Relaxed structures: TiSi2

In TiSi2, one Si atom in 24 was replaced by Mg, Ag or Pb. All runs used one cell of 36 atoms, in which the atoms and the lattice relaxed.

Mg substituting for Si in TiSi2 (Fddd), 1 in 24, relaxed in r2SCAN:
36
Lattice="0 8.2554 0 7.2146 0 4.29 7.2123 0 -4.2862" pbc="T T T"
Ti 7.213 4.147 -4.274
Si 7.249 6.961 -4.247
Si 10.779 7.562 -2.163
Mg 8.415 0.69 -2.142
Ti 5.954 2.109 -2.145
Si 8.415 3.417 -2.142
Si 5.993 4.859 -2.133
Ti 8.415 6.088 -2.142
Si 6.051 7.562 -2.12
Ti 2.451 8.218 -0.088
Si 4.809 1.315 0.001
Si 2.37 2.704 0.037
Si 7.248 2.704 -0.034
Si 12.022 2.804 0.003
Ti 4.809 4.09 0.001
Ti 9.618 4.147 -0.009
Si 2.419 5.453 -0.015
Si 7.199 5.453 0.018
Si 12.022 5.475 0.003
Si 4.809 6.898 0.001
Si 9.581 6.961 -0.036
Ti 12.022 8.237 0.003
Si 9.663 1.37 0.051
Ti 7.166 8.218 0.091
Si 10.835 0.731 2.129
Ti 3.664 2.109 2.147
Ti 8.416 2.072 2.146
Si 6.034 3.419 2.139
Si 3.625 4.859 2.136
Si 8.416 4.851 2.146
Ti 10.82 6.213 2.134
Si 8.416 7.547 2.146
Si 5.998 0.731 2.163
Si 10.799 3.419 2.153
Ti 6.013 6.213 2.159
Si 7.17 1.37 4.241

Mg substituting for Si in TiSi2 (Fddd), 1 in 24, relaxed in PBEsol:
36
Lattice="0 8.206 0 7.1828 0 4.2781 7.1804 0 -4.2742" pbc="T T T"
Ti 7.18 4.121 -4.264
Si 7.214 6.903 -4.239
Mg 8.378 0.686 -2.136
Ti 5.929 2.095 -2.14
Si 8.378 3.404 -2.136
Si 5.967 4.821 -2.129
Ti 8.378 6.056 -2.136
Si 6.019 7.524 -2.115
Ti 2.44 8.169 -0.084
Si 4.788 1.319 0.001
Si 9.618 1.37 0.05
Si 2.365 2.685 0.032
Si 7.211 2.685 -0.03
Si 11.969 2.779 0.003
Ti 4.788 4.068 0.001
Ti 9.576 4.121 -0.008
Si 2.406 5.428 -0.014
Si 7.169 5.428 0.016
Si 11.969 5.456 0.003
Si 4.788 6.846 0.001
Si 9.542 6.903 -0.032
Ti 11.969 8.191 0.003
Ti 7.136 8.169 0.087
Si 10.787 0.716 2.124
Ti 3.646 2.095 2.142
Ti 8.379 2.059 2.14
Si 6.006 3.408 2.133
Si 10.752 3.408 2.148
Si 3.608 4.821 2.131
Si 8.379 4.812 2.14
Ti 10.772 6.174 2.129
Si 3.556 7.524 2.118
Si 8.379 7.512 2.14
Si 5.972 0.716 2.156
Ti 5.987 6.174 2.151
Si 7.14 1.37 4.231

Mg substituting for Si in TiSi2 (Fddd), 1 in 24, relaxed in HSE06:
36
Lattice="0 8.2518 0 7.2084 0 4.2678 7.2043 0 -4.2609" pbc="T T T"
Ti 7.205 4.146 -4.248
Si 7.241 6.941 -4.224
Mg 8.406 0.69 -2.128
Ti 5.95 2.112 -2.129
Si 8.406 3.421 -2.128
Si 5.989 4.844 -2.118
Ti 8.406 6.082 -2.128
Si 6.048 7.574 -2.108
Si 10.764 7.574 -2.148
Ti 2.451 8.212 -0.089
Si 4.804 1.325 0.002
Si 2.37 2.693 0.033
Si 7.239 2.693 -0.028
Si 12.011 2.788 0.006
Ti 4.804 4.084 0.002
Ti 9.608 4.146 -0.009
Si 2.415 5.467 -0.016
Si 7.194 5.467 0.021
Si 12.011 5.485 0.006
Si 4.804 6.882 0.002
Si 9.572 6.941 -0.033
Ti 12.011 8.226 0.006
Si 9.656 1.379 0.053
Ti 7.157 8.212 0.094
Si 10.829 0.714 2.119
Ti 3.659 2.112 2.134
Ti 8.408 2.07 2.136
Si 6.026 3.433 2.13
Si 10.79 3.433 2.142
Si 3.62 4.844 2.123
Si 8.408 4.834 2.136
Ti 6.007 6.213 2.148
Ti 10.81 6.213 2.125
Si 8.408 7.567 2.136
Si 5.988 0.714 2.153
Si 7.161 1.379 4.22

Ag substituting for Si in TiSi2 (Fddd), 1 in 24, relaxed in r2SCAN:
36
Lattice="0 8.2598 0 7.215 0 4.2937 7.2094 0 -4.2842" pbc="T T T"
Ti 7.208 4.135 -4.272
Si 7.229 6.933 -4.269
Ag 8.413 0.736 -2.139
Ti 5.966 2.098 -2.141
Si 8.413 3.396 -2.139
Si 6.001 4.859 -2.132
Ti 8.413 6.139 -2.139
Si 6.057 7.562 -2.139
Si 10.768 7.562 -2.139
Ti 2.448 8.225 -0.087
Si 4.808 1.316 0.003
Si 2.381 2.735 0.018
Si 7.235 2.735 -0.012
Si 12.02 2.81 0.008
Ti 4.808 4.108 0.003
Ti 9.618 4.135 -0.006
Si 2.412 5.463 -0.004
Si 7.204 5.463 0.01
Si 12.02 5.481 0.008
Si 4.808 6.909 0.003
Si 9.597 6.933 -0.009
Ti 12.02 8.245 0.008
Si 9.646 1.354 0.052
Ti 7.168 8.225 0.093
Si 10.838 0.735 2.136
Ti 3.65 2.098 2.147
Ti 8.416 2.064 2.15
Si 6.036 3.426 2.142
Si 8.416 4.841 2.15
Si 3.615 4.859 2.139
Ti 10.818 6.212 2.146
Si 8.416 7.547 2.15
Si 5.994 0.735 2.164
Si 10.795 3.426 2.158
Ti 6.013 6.212 2.154
Si 7.185 1.354 4.248

Ag substituting for Si in TiSi2 (Fddd), 1 in 24, relaxed in PBEsol:
36
Lattice="0 8.2064 0 7.1808 0 4.2808 7.1764 0 -4.2735" pbc="T T T"
Ti 7.175 4.107 -4.263
Si 7.193 6.873 -4.262
Ag 8.374 0.731 -2.134
Ti 5.94 2.082 -2.136
Si 8.374 3.379 -2.134
Si 5.974 4.818 -2.129
Ti 8.374 6.105 -2.134
Si 6.03 7.524 -2.135
Si 10.718 7.524 -2.134
Ti 2.437 8.173 -0.085
Si 4.786 1.318 0.002
Si 9.593 1.351 0.043
Si 2.375 2.713 0.014
Si 7.197 2.713 -0.009
Si 11.964 2.779 0.006
Ti 4.786 4.085 0.002
Ti 9.573 4.107 -0.006
Si 2.4 5.437 -0.003
Si 7.172 5.437 0.008
Si 11.964 5.458 0.006
Si 4.786 6.855 0.002
Si 9.555 6.873 -0.006
Ti 11.964 8.194 0.006
Ti 7.135 8.173 0.089
Si 10.786 0.72 2.126
Ti 3.631 2.082 2.141
Ti 8.376 2.051 2.143
Si 6.005 3.412 2.135
Si 3.597 4.818 2.134
Si 8.376 4.8 2.143
Ti 5.985 6.17 2.146
Ti 10.767 6.17 2.14
Si 8.376 7.509 2.143
Si 5.967 0.72 2.159
Si 10.747 3.412 2.151
Si 7.16 1.351 4.243

Ag substituting for Si in TiSi2 (Fddd), 1 in 24, relaxed in HSE06:
36
Lattice="0 8.2583 0 7.2115 0 4.2729 7.2032 0 -4.2591" pbc="T T T"
Ti 7.203 4.136 -4.245
Si 7.225 6.917 -4.243
Ag 8.406 0.735 -2.125
Ti 5.959 2.103 -2.125
Si 8.406 3.401 -2.125
Si 5.998 4.844 -2.117
Ti 8.406 6.131 -2.125
Si 6.062 7.577 -2.127
Si 10.751 7.577 -2.123
Ti 2.452 8.217 -0.092
Si 4.805 1.328 0.005
Si 2.378 2.717 0.019
Si 7.232 2.717 -0.01
Si 12.012 2.796 0.012
Ti 4.805 4.101 0.005
Ti 9.61 4.136 -0.005
Si 2.409 5.475 -0.005
Si 7.2 5.475 0.015
Si 12.012 5.491 0.012
Si 4.805 6.894 0.005
Si 9.588 6.917 -0.007
Ti 12.012 8.236 0.012
Si 9.644 1.368 0.053
Ti 7.157 8.217 0.101
Si 10.835 0.721 2.125
Ti 3.651 2.103 2.134
Ti 8.411 2.064 2.141
Si 6.034 3.441 2.133
Si 10.787 3.441 2.149
Si 3.611 4.844 2.126
Si 8.411 4.826 2.141
Ti 6.01 6.217 2.144
Ti 10.812 6.217 2.138
Si 8.411 7.571 2.141
Si 5.986 0.721 2.157
Si 7.177 1.368 4.229

Pb substituting for Si in TiSi2 (Fddd), 1 in 24, relaxed in r2SCAN:
36
Lattice="0 8.3122 0 7.241 0 4.2958 7.2407 0 -4.2953" pbc="T T T"
Ti 7.239 4.168 -4.293
Ti 5.983 2.126 -2.153
Si 3.66 0.707 -2.137
Pb 8.448 0.721 -2.147
Si 3.61 3.435 -2.142
Si 8.448 3.543 -2.147
Si 6.024 4.889 -2.142
Ti 8.448 6.173 -2.147
Si 5.98 7.514 -2.133
Ti 2.468 8.262 -0.081
Si 4.827 1.347 0
Si 2.415 2.797 -0.003
Si 7.24 2.797 0.003
Si 12.068 2.858 0
Ti 4.827 4.136 0
Ti 9.656 4.168 -0.002
Si 2.417 5.487 -0.003
Si 7.238 5.487 0.004
Si 12.068 5.51 0
Si 4.827 6.934 0
Si 0.004 6.961 0.002
Si 9.65 6.961 -0.002
Ti 12.068 8.307 0
Si 9.79 1.425 0.116
Ti 7.186 8.262 0.081
Si 5.994 0.707 2.137
Ti 8.448 2.079 2.148
Si 6.045 3.435 2.142
Si 3.631 4.889 2.143
Si 8.448 4.878 2.148
Ti 6.04 6.233 2.148
Ti 10.855 6.233 2.148
Si 3.675 7.514 2.133
Si 8.448 7.595 2.148
Ti 3.672 2.126 2.153
Si 7.106 1.425 4.18

Pb substituting for Si in TiSi2 (Fddd), 1 in 24, relaxed in PBEsol:
36
Lattice="0 8.2577 0 7.2072 0 4.2821 7.2088 0 -4.2848" pbc="T T T"
Ti 7.207 4.141 -4.283
Si 3.641 0.693 -2.132
Pb 8.41 0.713 -2.143
Ti 5.956 2.108 -2.149
Si 3.593 3.423 -2.136
Si 8.41 3.522 -2.143
Si 5.996 4.845 -2.139
Ti 8.41 6.134 -2.143
Si 5.951 7.479 -2.129
Ti 2.457 8.209 -0.079
Si 4.805 1.348 -0.001
Si 2.402 2.766 -0.002
Si 7.208 2.766 0
Si 12.013 2.832 -0.002
Ti 4.805 4.109 -0.001
Ti 9.612 4.141 -0.004
Si 2.405 5.462 -0.003
Si 7.206 5.462 0.001
Si 12.013 5.489 -0.002
Si 0.004 6.907 0.002
Si 4.805 6.876 -0.001
Si 9.606 6.907 -0.004
Ti 12.013 8.256 -0.002
Si 9.736 1.421 0.109
Ti 7.154 8.209 0.077
Si 5.97 0.693 2.13
Ti 3.655 2.108 2.147
Ti 8.409 2.065 2.14
Si 6.018 3.423 2.134
Si 3.615 4.845 2.137
Si 8.409 4.836 2.14
Ti 6.013 6.191 2.141
Ti 10.805 6.191 2.139
Si 3.66 7.479 2.127
Si 8.409 7.556 2.14
Si 7.082 1.421 4.171

Pb substituting for Si in TiSi2 (Fddd), 1 in 24, relaxed in HSE06:
36
Lattice="0 8.305 0 7.2377 0 4.2713 7.2342 0 -4.2654" pbc="T T T"
Ti 7.233 4.163 -4.262
Si 3.656 0.692 -2.124
Pb 8.441 0.714 -2.131
Ti 5.979 2.123 -2.138
Si 3.608 3.452 -2.127
Si 8.441 3.54 -2.131
Si 6.02 4.871 -2.126
Ti 8.441 6.166 -2.131
Si 5.977 7.528 -2.117
Ti 2.469 8.251 -0.082
Si 4.824 1.361 0.002
Si 2.414 2.774 -0.001
Si 7.234 2.774 0.005
Si 12.06 2.843 0.005
Ti 4.824 4.13 0.002
Ti 9.649 4.163 0
Si 2.414 5.498 -0.003
Si 7.234 5.498 0.007
Si 12.06 5.52 0.005
Si 0.005 6.938 0.003
Si 4.824 6.908 0.002
Si 9.643 6.938 0.001
Ti 12.06 8.302 0.005
Si 9.777 1.435 0.114
Ti 7.179 8.251 0.086
Si 5.992 0.692 2.128
Ti 3.669 2.123 2.142
Ti 8.443 2.079 2.138
Si 6.039 3.452 2.131
Si 3.628 4.871 2.13
Si 8.443 4.856 2.138
Ti 6.036 6.232 2.137
Ti 10.85 6.232 2.139
Si 3.671 7.528 2.121
Si 8.443 7.613 2.138
Si 7.109 1.435 4.161
